Trigonal Hf2SnPtSe8 from first principles

This crystal was modelled from Ti2SnPtS8 (P3m1; itself made from SnS2 by substitution) by replacing Ti by Hf, then replacing S by Se.

Method
We optimised the atoms and lattice with plane-wave r2SCAN+rVV10 in our DFT code, keeping the symmetry. We then ran the hybrid HSE06 (our DFT code) on the result. For comparison we relaxed it with rVV10 (our DFT code).

Computing times, on virtual CPUs of a shared AMD EPYC server
Method | k-points | One run
r2SCAN+rVV10 (our DFT code) | 11×11×2 | 2.5 min on 2 CPUs
rVV10 (our DFT code) | 11×11×2 | 2.5 min on 1 CPU
r2SCAN (VASP) | 11×11×2 | not given
HSE06 (our DFT code) | 6×6×1 | 55 s on 4 CPUs
HSEsol (VASP) | 6×6×1 | not given
One run is the wall time to compute the 12-atom cell from scratch, at fixed geometry with those k-points, plus any analysis of its bands, orbitals and charges, which differs between methods.

Spin-orbit coupling is left out of the properties listed below, though the crystal holds Pt.

Structure
Trigonal, P3m1 (No. 156), with a = 3.757 Å, c = 24.128 Å
Se 1b (1/3, 2/3, 0.0728), 1c (2/3, 1/3, 0.1963), 1b (1/3, 2/3, 0.3027), 1c (2/3, 1/3, 0.4249), 1b (1/3, 2/3, 0.5575), 1c (2/3, 1/3, 0.6865), 1b (1/3, 2/3, 0.8156), 1c (2/3, 1/3, 0.9437)
Hf 1a (0, 0, 0.0082), 1a (0, 0, 0.7511)
Sn 1a (0, 0, 0.4913)
Pt 1a (0, 0, 0.2495)

Stability
At 0 K, r2SCAN+rVV10 finds no imaginary vibration at the zone centre.

Properties
Property | Method and value
Band gap (eV) | r2SCAN+rVV10 gives 0.39, HSE06 gives 0.69, rVV10 gives 0.05
Formation energy (eV/atom) | r2SCAN+rVV10 gives −0.990, rVV10 gives −0.796
Volume per atom (Å³) | r2SCAN+rVV10 gives 24.58, rVV10 gives 25.23
Bulk modulus (GPa) | rVV10 gives 38
Harmonic-mean electron mass (m_e) | r2SCAN+rVV10 gives 0.464
Harmonic-mean hole mass (m_e) | r2SCAN+rVV10 gives 1.09

In r2SCAN+rVV10 the gap is indirect; the valence edge is mainly Se p; the conduction edge is mainly Se p, Hf d and Sn s.